Computed properties of Ta4ReS10 (Cm)

This crystal was derived from Ta4MoSe10 (Cm) by replacing Mo by Re, then replacing Se by S.

Structure relaxed by r2SCAN+rVV10 in our DFT code. Also run on that structure: the hybrid HSE06 (our DFT code). Relaxed separately: rVV10 (our DFT code).

Computing times, on virtual CPUs of a shared AMD EPYC server
Method | k-points | One run
r2SCAN+rVV10 (our DFT code) | 9×9×3 | 2.3 min on 2 CPUs
r2SCAN+rVV10 (VASP) | 9×9×3 | not given
rVV10 (our DFT code) | 9×9×3 | 85 s on 2 CPUs
HSE06 (our DFT code) | 9×9×3 | 2.7 min on 12 CPUs
One run is the wall time to compute the 15-atom cell from scratch, at fixed geometry with those k-points, plus any analysis of its bands, orbitals and charges, which differs between methods.

The formation energy's elemental references include the S8 molecule. HSE06 tends to make a metal's bands too wide and its moments too large, so a GGA is often nearer to measurement. The density of states is a broadened average over interpolated bands, and can be 20% or more from the value at the Fermi level itself.

The crystal is monoclinic, Cm (No. 8), with a = 18.008 Å, b = 3.285 Å, c = 9.757 Å, β = 98.1°. Its sites are S 2a (0.1306, 0, 0.989), 2a (0.1920, 0, 0.365), 2a (0.3273, 0, 0.599), 2a (0.3950, 0, 0.957), 2a (0.5298, 0, 0.192), 2a (0.5912, 0, 0.565), 2a (0.7269, 0, 0.801), 2a (0.7925, 0, 0.157), 2a (0.9300, 0, 0.395), 2a (0.9975, 0, 0.757); Re 2a (0.5955, 0, 0.810); Ta 2a (0.9975, 0, 0.005), 2a (0.1921, 0, 0.617), 2a (0.3928, 0, 0.212), 2a (0.7946, 0, 0.411).

Formation energy (eV/atom): r2SCAN+rVV10 gives −1.202, rVV10 gives −1.081
Volume per atom (Å³): r2SCAN+rVV10 gives 19.05, rVV10 gives 19.51
Density of states within 0.4 eV of E_F (states/eV per atom): r2SCAN+rVV10 gives 0.38, HSE06 gives 0.31, rVV10 gives 0.43

It has no band gap in r2SCAN+rVV10, and the states at the Fermi level are mainly Ta d and S p. It has none in HSE06 either.